Relaxed structures: LaNiSi

One point defect at a time was put into LaNiSi: Ni vacancy; Si-on-Ni antisite; La interstitial. The perfect cell has 30 atoms. Its lattice was held, and the atoms relaxed.

LaNiSi (I41md), relaxed in PBE:
{"group": "I4_1md", "cell": {"a": 4.192, "c": 14.013}, "sites": [["La", "4a", 0, 0, 0.372], ["Ni", "4a", 0, 0, 0.9611], ["Si", "4a", 0, 0, 0.792]]}

A neutral Ni vacancy in LaNiSi (I41md), 30-atom cell, relaxed in PBE:
29
Lattice="-4.192 -8.3841 0 -8.3841 4.192 0 -2.096 6.2881 -7.0063" pbc="T T T"
Si -10.48 0 -6.425
Si -6.298 0.146 -6.354
Si -10.5 4.181 -6.419
Si -6.269 4.203 -6.419
Si -10.47 8.238 -6.354
La -8.324 -2.094 -5.343
La -12.636 2.094 -5.343
La -8.419 2.081 -5.292
La -8.349 6.303 -5.292
La -4.192 2.096 -5.24
Ni -10.48 0 -4.052
Ni -10.503 4.177 -4.059
Ni -6.266 4.207 -4.059
Ni -6.286 -4.197 -4.019
Ni -6.29 0.005 -4.019
Si -8.384 4.192 -3.075
Si -8.396 -0.054 -2.916
Si -4.184 -0.039 -2.902
Si -12.564 0.054 -2.916
Si -4.2 4.231 -2.902
La -10.518 -2.088 -1.786
La -6.288 -2.096 -1.782
La -10.443 2.088 -1.786
La -6.304 2.081 -1.801
La -2.08 2.111 -1.801
Ni -4.172 -4.149 -0.556
Ni -8.404 -0.043 -0.556
Ni -8.426 -4.199 -0.541
Ni -4.15 0.007 -0.541

A neutral Si-on-Ni antisite in LaNiSi (I41md), 30-atom cell, relaxed in PBE:
30
Lattice="-4.192 -8.3841 0 -8.3841 4.192 0 -2.096 6.2881 -7.0063" pbc="T T T"
Si -10.48 0 -6.426
Si -6.293 0.012 -6.372
Si -10.469 4.217 -6.427
Si -6.299 4.167 -6.427
Si -10.476 8.372 -6.372
La -8.433 -2.099 -5.294
La -12.527 2.099 -5.294
La -8.398 2.085 -5.292
La -4.192 2.096 -5.286
La -8.371 6.299 -5.292
Ni -10.493 4.19 -4.063
Ni -6.275 4.194 -4.063
Ni -6.29 -4.151 -4.034
Ni -10.48 0 -4.036
Ni -6.286 -0.041 -4.034
Si -8.384 4.192 -2.983
Si -12.585 -0.012 -2.921
Si -8.375 0.012 -2.921
Si -4.193 0.012 -2.921
Si -4.191 4.18 -2.921
La -10.449 -2.089 -1.789
La -6.288 -2.096 -1.807
La -10.511 2.089 -1.789
La -6.259 2.105 -1.794
La -2.126 2.087 -1.794
Si -8.384 4.192 -0.583
Ni -8.367 -4.178 -0.542
Ni -4.188 -4.23 -0.537
Ni -8.388 0.038 -0.537
Ni -4.209 -0.014 -0.542

A neutral La interstitial in LaNiSi (I41md), 30-atom cell, relaxed in PBE:
31
Lattice="-4.192 -8.3841 0 -8.3841 4.192 0 -2.096 6.2881 -7.0063" pbc="T T T"
Si -10.492 4.174 -6.465
Si -6.288 4.192 -6.53
Si -10.468 8.402 -6.465
Si -6.338 -0.143 -6.398
Si -10.43 0.143 -6.398
La -4.678 2.03 -5.5
La -7.898 6.354 -5.5
La -8.397 -2.101 -5.262
La -12.576 2.096 -5.339
La -8.372 2.101 -5.262
La -10.48 6.288 -4.297
Ni -6.288 4.192 -4.099
Ni -6.27 -3.866 -4.05
Ni -6.31 -0.06 -4.017
Ni -10.458 0.06 -4.017
Ni -10.498 3.866 -4.05
Si -12.566 -0.045 -2.951
Si -4.202 0.045 -2.951
Si -8.38 4.227 -2.948
Si -4.196 4.157 -2.948
Si -8.384 0 -2.834
La -10.52 -2.11 -1.819
La -6.308 -2.069 -1.794
La -10.46 2.069 -1.794
La -6.248 2.11 -1.819
La -2.096 2.096 -1.44
Ni -4.286 -4.223 -0.603
Ni -8.362 -4.139 -0.604
Ni -4.098 0.031 -0.603
Ni -8.406 4.139 -0.604
Ni -8.384 0 -0.407
